Relaxed structures: Cr2PBr2I

In Cr2PBr2I, every P atom was replaced by As, Sb or Bi. Each began in the structure of Cr2PBr2I, and the atoms and the lattice relaxed within its symmetry.

Cr2PBr2I (Pmm2), spin-polarized, unstable to distortion according to a learned potential, relaxed in LDA (CP2K):
{"group": "Pmm2", "cell": {"a": 3.606, "b": 5.257, "c": 7.331}, "sites": [["Br", "1a", 0, 0, 0.6402], ["Br", "1d", 0.5, 0.5, 0.3553], ["Cr", "1b", 0, 0.5, 0.0974], ["Cr", "1c", 0.5, 0, 0.864], ["I", "1a", 0, 0, 0.1398], ["P", "1d", 0.5, 0.5, 0.9034]]}

Cr2AsBr2I (Pmm2), spin-polarized, relaxed in LDA (CP2K):
{"group": "Pmm2", "cell": {"a": 3.651, "b": 5.338, "c": 7.301}, "sites": [["As", "1d", 0.5, 0.5, 0.8986], ["Br", "1a", 0, 0, 0.635], ["Br", "1d", 0.5, 0.5, 0.3653], ["Cr", "1b", 0, 0.5, 0.1146], ["Cr", "1c", 0.5, 0, 0.8566], ["I", "1a", 0, 0, 0.1299]]}

Cr2SbBr2I (Pmm2), spin-polarized, relaxed in LDA (CP2K):
{"group": "Pmm2", "cell": {"a": 3.564, "b": 5.549, "c": 7.622}, "sites": [["Br", "1a", 0, 0, 0.6247], ["Br", "1d", 0.5, 0.5, 0.3832], ["Cr", "1b", 0, 0.5, 0.1547], ["Cr", "1c", 0.5, 0, 0.8426], ["I", "1a", 0, 0, 0.1127], ["Sb", "1d", 0.5, 0.5, 0.8822]]}

Cr2BiBr2I (Pmm2), spin-polarized, unstable to distortion according to a learned potential, relaxed in LDA (CP2K):
{"group": "Pmm2", "cell": {"a": 3.571, "b": 5.668, "c": 7.651}, "sites": [["Bi", "1d", 0.5, 0.5, 0.8692], ["Br", "1a", 0, 0, 0.629], ["Br", "1d", 0.5, 0.5, 0.3804], ["Cr", "1b", 0, 0.5, 0.1573], ["Cr", "1c", 0.5, 0, 0.8478], ["I", "1a", 0, 0, 0.1162]]}

Cr2AsBr2I (Pmm2), held on the lattice of Cr2PBr2I, spin-polarized, relaxed in rev-vdW-DF2 (VASP):
{"group": "Pmm2", "cell": {"a": 3.658, "b": 5.363, "c": 7.465}, "sites": [["As", "1d", 0.5, 0.5, 0.8996], ["Br", "1a", 0, 0, 0.6322], ["Br", "1d", 0.5, 0.5, 0.3691], ["Cr", "1b", 0, 0.5, 0.1191], ["Cr", "1c", 0.5, 0, 0.8536], ["I", "1a", 0, 0, 0.1264]]}

Cr2AsBr2I (Pmm2), held on the lattice of Cr2PBr2I, spin-polarized, relaxed in LDA (CP2K):
{"group": "Pmm2", "cell": {"a": 3.606, "b": 5.257, "c": 7.331}, "sites": [["As", "1d", 0.5, 0.5, 0.8984], ["Br", "1a", 0, 0, 0.6322], ["Br", "1d", 0.5, 0.5, 0.3686], ["Cr", "1b", 0, 0.5, 0.1175], ["Cr", "1c", 0.5, 0, 0.8544], ["I", "1a", 0, 0, 0.129]]}
